Relaxed structures: Ta3Nb4N7

The amount of Bi in Ta3Nb4N7 was varied, by putting it in place of one Ta atom (site 3 of 3) in cells of 42 and 28 atoms. In each cell the atoms and the lattice relaxed.

Ta3Nb4N7 (P3m1), relaxed in r2SCAN+rVV10:
{"group": "P3m1", "cell": {"a": 2.94, "c": 20.131}, "sites": [["N", "1c", "2/3", "1/3", 0.1428], ["N", "1c", "2/3", "1/3", 0.2857], ["N", "1c", "2/3", "1/3", 0.4292], ["N", "1c", "2/3", "1/3", 0.5714], ["N", "1c", "2/3", "1/3", 0.7136], ["N", "1c", "2/3", "1/3", 0.8577], ["N", "1c", "2/3", "1/3", 0.9994], ["Nb", "1a", 0, 0, 0.0715], ["Nb", "1a", 0, 0, 0.2143], ["Nb", "1a", 0, 0, 0.3571], ["Nb", "1a", 0, 0, 0.7857], ["Ta", "1a", 0, 0, 0.4999], ["Ta", "1a", 0, 0, 0.6429], ["Ta", "1a", 0, 0, 0.9286]]}

Bi substituting for Ta (site 3 of 3) in Ta3Nb4N7 (P3m1), 11.1% Bi, relaxed in r2SCAN:
{"group": "P31m", "cell": {"a": 5.131, "c": 20.316}, "sites": [["Bi", "1a", 0, 0, 0.9287], ["N", "3c", 0, 0.6401, 0.0066], ["N", "3c", 0, 0.6404, 0.8506], ["N", "3c", 0, 0.6651, 0.7104], ["N", "3c", 0, 0.6652, 0.1461], ["N", "3c", 0, 0.6667, 0.4292], ["N", "3c", 0, 0.6669, 0.5699], ["N", "3c", 0, 0.667, 0.2873], ["Nb", "1a", 0, 0, 0.0749], ["Nb", "1a", 0, 0, 0.2159], ["Nb", "1a", 0, 0, 0.3577], ["Nb", "1a", 0, 0, 0.7824], ["Nb", "2b", "1/3", "2/3", 0.0746], ["Nb", "2b", "1/3", "2/3", 0.2163], ["Nb", "2b", "1/3", "2/3", 0.3577], ["Nb", "2b", "1/3", "2/3", 0.7826], ["Ta", "1a", 0, 0, 0.4992], ["Ta", "1a", 0, 0, 0.6413], ["Ta", "2b", "1/3", "2/3", 0.4992], ["Ta", "2b", "1/3", "2/3", 0.6409], ["Ta", "2b", "1/3", "2/3", 0.9286]]}

Bi substituting for Ta (site 3 of 3) in Ta3Nb4N7 (P3m1), 11.1% Bi, relaxed in PBEsol:
{"group": "P31m", "cell": {"a": 5.104, "c": 20.191}, "sites": [["Bi", "1a", 0, 0, 0.9288], ["N", "3c", 0, 0.64, 0.0069], ["N", "3c", 0, 0.6403, 0.8504], ["N", "3c", 0, 0.6653, 0.7107], ["N", "3c", 0, 0.6654, 0.146], ["N", "3c", 0, 0.6667, 0.4289], ["N", "3c", 0, 0.667, 0.5699], ["N", "3c", 0, 0.6671, 0.2871], ["Nb", "1a", 0, 0, 0.0749], ["Nb", "1a", 0, 0, 0.2159], ["Nb", "1a", 0, 0, 0.3575], ["Nb", "1a", 0, 0, 0.7826], ["Nb", "2b", "1/3", "2/3", 0.0748], ["Nb", "2b", "1/3", "2/3", 0.2163], ["Nb", "2b", "1/3", "2/3", 0.3575], ["Nb", "2b", "1/3", "2/3", 0.7826], ["Ta", "1a", 0, 0, 0.4991], ["Ta", "1a", 0, 0, 0.6413], ["Ta", "2b", "1/3", "2/3", 0.4991], ["Ta", "2b", "1/3", "2/3", 0.6409], ["Ta", "2b", "1/3", "2/3", 0.9287]]}

Bi substituting for Ta (site 3 of 3) in Ta3Nb4N7 (P3m1), 11.1% Bi, relaxed in r2SCAN+rVV10:
{"group": "P31m", "cell": {"a": 5.12, "c": 20.285}, "sites": [["Bi", "1a", 0, 0, 0.9287], ["N", "3c", 0, 0.6403, 0.0065], ["N", "3c", 0, 0.6406, 0.8506], ["N", "3c", 0, 0.6652, 0.7104], ["N", "3c", 0, 0.6652, 0.1461], ["N", "3c", 0, 0.6667, 0.4292], ["N", "3c", 0, 0.6669, 0.5699], ["N", "3c", 0, 0.667, 0.2873], ["Nb", "1a", 0, 0, 0.0749], ["Nb", "1a", 0, 0, 0.2159], ["Nb", "1a", 0, 0, 0.3577], ["Nb", "1a", 0, 0, 0.7824], ["Nb", "2b", "1/3", "2/3", 0.0746], ["Nb", "2b", "1/3", "2/3", 0.2163], ["Nb", "2b", "1/3", "2/3", 0.3577], ["Nb", "2b", "1/3", "2/3", 0.7826], ["Ta", "1a", 0, 0, 0.4993], ["Ta", "1a", 0, 0, 0.6413], ["Ta", "2b", "1/3", "2/3", 0.4993], ["Ta", "2b", "1/3", "2/3", 0.6409], ["Ta", "2b", "1/3", "2/3", 0.9286]]}

Bi substituting for Ta (site 3 of 3) in Ta3Nb4N7 (P3m1), 16.7% Bi, spin-polarized, relaxed in r2SCAN:
28
Lattice="2.9709 0 0 -1.4854 2.5729 0 0 0 41.044" pbc="T T T"
Nb 0 0 1.408
N 1.485 0.858 2.84
Nb 0 0 4.279
N 1.485 0.858 5.713
Nb 0 0 7.149
N 1.485 0.858 8.596
Ta 0 0 10.021
N 1.485 0.858 11.449
Ta 0 0 12.898
N 1.485 0.858 14.273
Nb 0 0 15.785
N 1.485 0.858 17
Bi 0 0 19.054
N 1.485 0.858 21.114
Nb 0 0 22.328
N 1.485 0.858 23.83
Nb 0 0 25.214
N 1.485 0.858 26.666
Nb 0 0 28.087
N 1.485 0.858 29.544
Ta 0 0 30.959
N 1.485 0.858 32.4
Ta 0 0 33.834
N 1.485 0.858 35.257
Nb 0 0 36.707
N 1.485 0.858 38.154
Ta 0 0 39.579
N 1.485 0.858 40.999

Bi substituting for Ta (site 3 of 3) in Ta3Nb4N7 (P3m1), 16.7% Bi, spin-polarized, relaxed in PBEsol:
28
Lattice="2.955 0 0 -1.4775 2.5591 0 0 0 40.774" pbc="T T T"
Nb 0 0 1.402
N 1.477 0.853 2.825
Nb 0 0 4.252
N 1.477 0.853 5.675
Nb 0 0 7.101
N 1.477 0.853 8.536
Ta 0 0 9.957
N 1.477 0.853 11.377
Ta 0 0 12.819
N 1.477 0.853 14.191
Nb 0 0 15.688
N 1.477 0.853 16.903
Bi 0 0 18.932
N 1.477 0.853 20.964
Nb 0 0 22.179
N 1.477 0.853 23.665
Nb 0 0 25.043
N 1.477 0.853 26.481
Nb 0 0 27.895
N 1.477 0.853 29.338
Ta 0 0 30.75
N 1.477 0.853 32.183
Ta 0 0 33.611
N 1.477 0.853 35.028
Nb 0 0 36.466
N 1.477 0.853 37.904
Ta 0 0 39.321
N 1.477 0.853 40.738

Bi substituting for Ta (site 3 of 3) in Ta3Nb4N7 (P3m1), 16.7% Bi, spin-polarized, relaxed in r2SCAN+rVV10:
28
Lattice="2.9644 0 0 -1.4822 2.5672 0 0 0 40.9621" pbc="T T T"
Nb 0 0 1.406
N 1.482 0.856 2.837
Nb 0 0 4.273
N 1.482 0.856 5.705
Nb 0 0 7.14
N 1.482 0.856 8.584
Ta 0 0 10.007
N 1.482 0.856 11.432
Ta 0 0 12.879
N 1.482 0.856 14.254
Nb 0 0 15.76
N 1.482 0.856 16.98
Bi 0 0 19.015
N 1.482 0.856 21.058
Nb 0 0 22.276
N 1.482 0.856 23.773
Nb 0 0 25.158
N 1.482 0.856 26.607
Nb 0 0 28.026
N 1.482 0.856 29.48
Ta 0 0 30.894
N 1.482 0.856 32.332
Ta 0 0 33.764
N 1.482 0.856 35.184
Nb 0 0 36.632
N 1.482 0.856 38.076
Ta 0 0 39.5
N 1.482 0.856 40.918

Bi substituting for Ta (site 3 of 3) in Ta3Nb4N7 (P3m1), 16.7% Bi, spin-polarized, relaxed in HISS:
28
Lattice="2.9468 0 0 -1.4734 2.552 0 0 0 40.7148" pbc="T T T"
Nb 0 0 1.405
N 1.473 0.851 2.825
Nb 0 0 4.25
N 1.473 0.851 5.671
Nb 0 0 7.095
N 1.473 0.851 8.518
Ta 0 0 9.949
N 1.473 0.851 11.36
Ta 0 0 12.813
N 1.473 0.851 14.185
Nb 0 0 15.681
N 1.473 0.851 16.892
Bi 0 0 18.888
N 1.473 0.851 20.928
Nb 0 0 22.128
N 1.473 0.851 23.627
Nb 0 0 24.995
N 1.473 0.851 26.449
Nb 0 0 27.845
N 1.473 0.851 29.289
Ta 0 0 30.699
N 1.473 0.851 32.132
Ta 0 0 33.56
N 1.473 0.851 34.978
Nb 0 0 36.413
N 1.473 0.851 37.842
Ta 0 0 39.266
N 1.473 0.851 40.68
